Relaxed structures: Ga3Al2Bi5

In Ga3Al2Bi5, every Al atom was replaced by B or In. Each began in the structure of Ga3Al2Bi5, and the atoms and the lattice relaxed within its symmetry.

Ga3Al2Bi5 (I-4m2), relaxed in PBEsol (our DFT code):
{"group": "I-4m2", "cell": {"a": 4.492, "c": 31.606}, "sites": [["Al", "4e", 0, 0, 0.3999], ["Bi", "2c", 0, 0.5, 0.25], ["Bi", "4f", 0, 0.5, 0.0499], ["Bi", "4f", 0, 0.5, 0.6503], ["Ga", "2a", 0, 0, 0], ["Ga", "4e", 0, 0, 0.2002]]}

Ga3Al2Bi5 (I-4m2), relaxed in vdW-DF2 (VASP):
{"group": "I-4m2", "cell": {"a": 4.706, "c": 33.153}, "sites": [["Al", "4e", 0, 0, 0.0998], ["Bi", "2d", 0, 0.5, 0.75], ["Bi", "4f", 0, 0.5, 0.1491], ["Bi", "4f", 0, 0.5, 0.5505], ["Ga", "2b", 0, 0, 0.5], ["Ga", "4e", 0, 0, 0.3003]]}

Ga3Al2Bi5 (I-4m2), relaxed in optB88-vdW (VASP):
{"group": "I-4m2", "cell": {"a": 4.559, "c": 32.104}, "sites": [["Al", "4e", 0, 0, 0.4], ["Bi", "2c", 0, 0.5, 0.25], ["Bi", "4f", 0, 0.5, 0.05], ["Bi", "4f", 0, 0.5, 0.65], ["Ga", "2a", 0, 0, 0], ["Ga", "4e", 0, 0, 0.2001]]}

Ga3Al2Bi5 (I-4m2), relaxed in r2SCAN+SOC (our DFT code):
{"group": "I-4m2", "cell": {"a": 4.513, "c": 31.86}, "sites": [["Al", "4e", 0, 0, 0.4], ["Bi", "2c", 0, 0.5, 0.25], ["Bi", "4f", 0, 0.5, 0.05], ["Bi", "4f", 0, 0.5, 0.6501], ["Ga", "2a", 0, 0, 0], ["Ga", "4e", 0, 0, 0.2001]]}

Ga3Al2Bi5 (I-4m2), relaxed in HSE06 (our DFT code):
{"group": "I-4m2", "cell": {"a": 4.5, "c": 31.685}, "sites": [["Al", "4e", 0, 0, 0.4], ["Bi", "2c", 0, 0.5, 0.25], ["Bi", "4f", 0, 0.5, 0.05], ["Bi", "4f", 0, 0.5, 0.6501], ["Ga", "2a", 0, 0, 0], ["Ga", "4e", 0, 0, 0.2001]]}

Ga3Al2Bi5 (I-4m2), relaxed in LDA (CP2K):
{"group": "I-4m2", "cell": {"a": 4.434, "c": 31.201}, "sites": [["Al", "4e", 0, 0, 0.3999], ["Bi", "2c", 0, 0.5, 0.25], ["Bi", "4f", 0, 0.5, 0.0499], ["Bi", "4f", 0, 0.5, 0.6502], ["Ga", "2a", 0, 0, 0], ["Ga", "4e", 0, 0, 0.2002]]}

Ga3B2Bi5 (I-4m2), relaxed in PBEsol (our DFT code):
{"group": "I-4m2", "cell": {"a": 4.198, "c": 30.559}, "sites": [["B", "4e", 0, 0, 0.4026], ["Bi", "2c", 0, 0.5, 0.25], ["Bi", "4f", 0, 0.5, 0.0551], ["Bi", "4f", 0, 0.5, 0.6395], ["Ga", "2a", 0, 0, 0], ["Ga", "4e", 0, 0, 0.1951]]}

Ga3B2Bi5 (I-4m2), relaxed in vdW-DF2 (VASP):
{"group": "I-4m2", "cell": {"a": 4.395, "c": 32.354}, "sites": [["B", "4e", 0, 0, 0.4028], ["Bi", "2c", 0, 0.5, 0.25], ["Bi", "4f", 0, 0.5, 0.055], ["Bi", "4f", 0, 0.5, 0.639], ["Ga", "2a", 0, 0, 0], ["Ga", "4e", 0, 0, 0.1951]]}

Ga3B2Bi5 (I-4m2), relaxed in r2SCAN+SOC (our DFT code):
{"group": "I-4m2", "cell": {"a": 4.237, "c": 30.708}, "sites": [["B", "4e", 0, 0, 0.4025], ["Bi", "2c", 0, 0.5, 0.25], ["Bi", "4f", 0, 0.5, 0.0549], ["Bi", "4f", 0, 0.5, 0.64], ["Ga", "2a", 0, 0, 0], ["Ga", "4e", 0, 0, 0.1953]]}

Ga3B2Bi5 (I-4m2), relaxed in HSE06 (our DFT code):
{"group": "I-4m2", "cell": {"a": 4.212, "c": 30.529}, "sites": [["B", "4e", 0, 0, 0.4025], ["Bi", "2c", 0, 0.5, 0.25], ["Bi", "4f", 0, 0.5, 0.055], ["Bi", "4f", 0, 0.5, 0.6399], ["Ga", "2a", 0, 0, 0], ["Ga", "4e", 0, 0, 0.1953]]}

Ga3In2Bi5 (I-4m2), relaxed in PBEsol (our DFT code):
{"group": "I-4m2", "cell": {"a": 4.586, "c": 32.489}, "sites": [["Bi", "2d", 0, 0.5, 0.75], ["Bi", "4f", 0, 0.5, 0.1553], ["Bi", "4f", 0, 0.5, 0.5473], ["Ga", "2b", 0, 0, 0.5], ["Ga", "4e", 0, 0, 0.2975], ["In", "4e", 0, 0, 0.1013]]}

Ga3In2Bi5 (I-4m2), relaxed in vdW-DF2 (VASP):
{"group": "I-4m2", "cell": {"a": 4.833, "c": 34.252}, "sites": [["Bi", "2c", 0, 0.5, 0.25], ["Bi", "4f", 0, 0.5, 0.0476], ["Bi", "4f", 0, 0.5, 0.655], ["Ga", "2a", 0, 0, 0], ["Ga", "4e", 0, 0, 0.2024], ["In", "4e", 0, 0, 0.3987]]}

Ga3In2Bi5 (I-4m2), relaxed in optB88-vdW (VASP):
{"group": "I-4m2", "cell": {"a": 4.66, "c": 33.039}, "sites": [["Bi", "2c", 0, 0.5, 0.25], ["Bi", "4f", 0, 0.5, 0.0474], ["Bi", "4f", 0, 0.5, 0.6552], ["Ga", "2a", 0, 0, 0], ["Ga", "4e", 0, 0, 0.2025], ["In", "4e", 0, 0, 0.3987]]}

Ga3In2Bi5 (I-4m2), relaxed in r2SCAN+SOC (our DFT code):
{"group": "I-4m2", "cell": {"a": 4.623, "c": 32.819}, "sites": [["Bi", "2c", 0, 0.5, 0.25], ["Bi", "4f", 0, 0.5, 0.0473], ["Bi", "4f", 0, 0.5, 0.6553], ["Ga", "2a", 0, 0, 0], ["Ga", "4e", 0, 0, 0.2025], ["In", "4e", 0, 0, 0.3987]]}

Ga3In2Bi5 (I-4m2), relaxed in HSE06 (our DFT code):
{"group": "I-4m2", "cell": {"a": 4.605, "c": 32.574}, "sites": [["Bi", "2c", 0, 0.5, 0.25], ["Bi", "4f", 0, 0.5, 0.0474], ["Bi", "4f", 0, 0.5, 0.655], ["Ga", "2a", 0, 0, 0], ["Ga", "4e", 0, 0, 0.2024], ["In", "4e", 0, 0, 0.3988]]}

Ga3In2Bi5 (I-4m2), relaxed in LDA (CP2K):
{"group": "I-4m2", "cell": {"a": 4.531, "c": 32.087}, "sites": [["Bi", "2d", 0, 0.5, 0.75], ["Bi", "4f", 0, 0.5, 0.1552], ["Bi", "4f", 0, 0.5, 0.5474], ["Ga", "2b", 0, 0, 0.5], ["Ga", "4e", 0, 0, 0.2976], ["In", "4e", 0, 0, 0.1012]]}
